Relaxed structures: Sn3Ge5

In Sn3Ge5, every Sn atom was replaced by Si or Pb. Each began in the structure of Sn3Ge5, and the atoms and the lattice relaxed within its symmetry.

Sn3Ge5 (Cm), relaxed in PBE (VASP):
{"group": "Cm", "cell": {"a": 16.001, "b": 4.302, "c": 7.449, "beta": 117.63}, "sites": [["Ge", "2a", 0.0243, 0.5, 0.8609], ["Ge", "2a", 0.2844, 0, 0.951], ["Ge", "2a", 0.2921, 0.5, 0.4587], ["Ge", "2a", 0.4614, 0, 0.1168], ["Ge", "2a", 0.4694, 0.5, 0.6471], ["Sn", "2a", 0.025, 0, 0.3554], ["Sn", "2a", 0.2179, 0.5, 0.0545], ["Sn", "2a", 0.2253, 0, 0.5556]]}

Si3Ge5 (Cm), relaxed in PBE (VASP):
{"group": "Cm", "cell": {"a": 14.795, "b": 3.97, "c": 6.873, "beta": 117.67}, "sites": [["Ge", "2a", 0.034, 0.5, 0.8666], ["Ge", "2a", 0.2779, 0.5, 0.4447], ["Ge", "2a", 0.28, 0, 0.9467], ["Ge", "2a", 0.4684, 0.5, 0.6309], ["Ge", "2a", 0.4709, 0, 0.1418], ["Si", "2a", 0.0336, 0, 0.3676], ["Si", "2a", 0.216, 0, 0.55], ["Si", "2a", 0.2191, 0.5, 0.0518]]}

Pb3Ge5 (Cm), held on the lattice of Sn3Ge5, relaxed in PBE (VASP):
{"group": "Cm", "cell": {"a": 16.001, "b": 4.302, "c": 7.449, "beta": 117.63}, "sites": [["Ge", "2a", 0.0239, 0.5, 0.8681], ["Ge", "2a", 0.2832, 0, 0.941], ["Ge", "2a", 0.3008, 0.5, 0.4654], ["Ge", "2a", 0.4562, 0, 0.1084], ["Ge", "2a", 0.4737, 0.5, 0.6651], ["Pb", "2a", 0.0197, 0, 0.3541], ["Pb", "2a", 0.2184, 0.5, 0.0556], ["Pb", "2a", 0.2241, 0, 0.5423]]}
